Relaxed structures: In2GaN3

A uniaxial stress strained In2GaN3 along [001]. Positive strain is tensile. Indices refer to the conventional cell of the ordered crystal (Cm). The atoms and the rest of the lattice relaxed, so that the only stress is the imposed one.

In2GaN3 (Cm), relaxed in PBE:
{"group": "Cm", "cell": {"a": 12.756, "b": 3.447, "c": 8.205, "beta": 104.84}, "sites": [["Ga", "2a", 0.1155, 0, 0.2165], ["Ga", "2a", 0.2183, 0.5, 0.9479], ["In", "2a", 0.0594, 0, 0.611], ["In", "2a", 0.2751, 0.5, 0.5547], ["In", "2a", 0.3895, 0, 0.2706], ["In", "2a", 0.4446, 0, 0.8954], ["N", "2a", 0.0301, 0.5, 0.1611], ["N", "2a", 0.0789, 0.5, 0.7752], ["N", "2a", 0.1773, 0, 0.462], ["N", "2a", 0.2292, 0, 0.0843], ["N", "2a", 0.3376, 0.5, 0.83], ["N", "2a", 0.4045, 0.5, 0.4312]]}

In2GaN3 (Cm), -2.4% uniaxial strain along [001], relaxed in PBE:
{"group": "Cm", "cell": {"a": 12.847, "b": 3.468, "c": 8.008, "beta": 104.46}, "sites": [["Ga", "2a", 0.1149, 0, 0.2155], ["Ga", "2a", 0.2182, 0.5, 0.9481], ["In", "2a", 0.0589, 0, 0.6101], ["In", "2a", 0.2741, 0.5, 0.554], ["In", "2a", 0.3887, 0, 0.2696], ["In", "2a", 0.4442, 0, 0.8938], ["N", "2a", 0.0309, 0.5, 0.1631], ["N", "2a", 0.0794, 0.5, 0.7747], ["N", "2a", 0.1785, 0, 0.4636], ["N", "2a", 0.2289, 0, 0.0838], ["N", "2a", 0.339, 0.5, 0.8327], ["N", "2a", 0.4043, 0.5, 0.4311]]}

In2GaN3 (Cm), -1.2% uniaxial strain along [001], relaxed in PBE:
{"group": "Cm", "cell": {"a": 12.8, "b": 3.457, "c": 8.107, "beta": 104.64}, "sites": [["Ga", "2a", 0.1152, 0, 0.2161], ["Ga", "2a", 0.2182, 0.5, 0.948], ["In", "2a", 0.0592, 0, 0.6105], ["In", "2a", 0.2746, 0.5, 0.5544], ["In", "2a", 0.3891, 0, 0.2701], ["In", "2a", 0.4444, 0, 0.8947], ["N", "2a", 0.0305, 0.5, 0.162], ["N", "2a", 0.0792, 0.5, 0.775], ["N", "2a", 0.1779, 0, 0.4628], ["N", "2a", 0.2291, 0, 0.0841], ["N", "2a", 0.3383, 0.5, 0.8312], ["N", "2a", 0.4044, 0.5, 0.4312]]}

In2GaN3 (Cm), +1.2% uniaxial strain along [001], relaxed in PBE:
{"group": "Cm", "cell": {"a": 12.713, "b": 3.437, "c": 8.304, "beta": 105.07}, "sites": [["Ga", "2a", 0.1158, 0, 0.217], ["Ga", "2a", 0.2184, 0.5, 0.9477], ["In", "2a", 0.0597, 0, 0.6114], ["In", "2a", 0.2756, 0.5, 0.5551], ["In", "2a", 0.3898, 0, 0.2711], ["In", "2a", 0.4448, 0, 0.8962], ["N", "2a", 0.0298, 0.5, 0.1603], ["N", "2a", 0.0787, 0.5, 0.7754], ["N", "2a", 0.1767, 0, 0.4614], ["N", "2a", 0.2293, 0, 0.0845], ["N", "2a", 0.3369, 0.5, 0.8288], ["N", "2a", 0.4045, 0.5, 0.4312]]}

In2GaN3 (Cm), +2.4% uniaxial strain along [001], relaxed in PBE:
{"group": "Cm", "cell": {"a": 12.674, "b": 3.427, "c": 8.402, "beta": 105.32}, "sites": [["Ga", "2a", 0.1161, 0, 0.2174], ["Ga", "2a", 0.2184, 0.5, 0.9476], ["In", "2a", 0.06, 0, 0.6118], ["In", "2a", 0.2761, 0.5, 0.5554], ["In", "2a", 0.3902, 0, 0.2715], ["In", "2a", 0.4451, 0, 0.8968], ["N", "2a", 0.0294, 0.5, 0.1596], ["N", "2a", 0.0784, 0.5, 0.7755], ["N", "2a", 0.1761, 0, 0.4609], ["N", "2a", 0.2294, 0, 0.0847], ["N", "2a", 0.3363, 0.5, 0.8278], ["N", "2a", 0.4045, 0.5, 0.4312]]}

In2GaN3 (Cm), +2.4% uniaxial strain along [001], other dimensions held, relaxed in PBE:
{"group": "Cm", "cell": {"a": 12.776, "b": 3.447, "c": 8.402, "beta": 105.18}, "sites": [["Ga", "2a", 0.116, 0, 0.2173], ["Ga", "2a", 0.2184, 0.5, 0.9473], ["In", "2a", 0.0598, 0, 0.6115], ["In", "2a", 0.2758, 0.5, 0.5549], ["In", "2a", 0.39, 0, 0.2714], ["In", "2a", 0.445, 0, 0.8966], ["N", "2a", 0.0294, 0.5, 0.1598], ["N", "2a", 0.0786, 0.5, 0.7755], ["N", "2a", 0.1763, 0, 0.4613], ["N", "2a", 0.2294, 0, 0.0849], ["N", "2a", 0.3367, 0.5, 0.8281], ["N", "2a", 0.4046, 0.5, 0.4314]]}
